Relaxed structures: NaAlNBr

Hydrostatic pressure was applied to NaAlNBr. The atoms and the lattice relaxed at each pressure.

NaAlNBr (R3m), unstable to distortion according to a learned potential, relaxed in PBEsol (VASP):
{"group": "R3m", "cell": {"a": 3.859, "c": 21.819}, "sites": [["Al", "3a", 0, 0, 0.5343], ["Br", "3a", 0, 0, 0.1294], ["N", "3a", 0, 0, 0.6119], ["Na", "3a", 0, 0, 0.9744]]}

NaAlNBr (R3m), at 1 GPa, relaxed in PBEsol (VASP):
{"group": "R3m", "cell": {"a": 3.813, "c": 21.019}, "sites": [["Al", "3a", 0, 0, 0.4667], ["Br", "3a", 0, 0, 0.8745], ["N", "3a", 0, 0, 0.3862], ["Na", "3a", 0, 0, 0.0227]]}

NaAlNBr (R3m), at 2 GPa, relaxed in PBEsol (VASP):
{"group": "R3m", "cell": {"a": 3.774, "c": 20.653}, "sites": [["Al", "3a", 0, 0, 0.4671], ["Br", "3a", 0, 0, 0.8762], ["N", "3a", 0, 0, 0.3853], ["Na", "3a", 0, 0, 0.0214]]}

NaAlNBr (R3m), at 3 GPa, relaxed in PBEsol (VASP):
{"group": "R3m", "cell": {"a": 3.739, "c": 20.41}, "sites": [["Al", "3a", 0, 0, 0.5327], ["Br", "3a", 0, 0, 0.1225], ["N", "3a", 0, 0, 0.6153], ["Na", "3a", 0, 0, 0.9795]]}
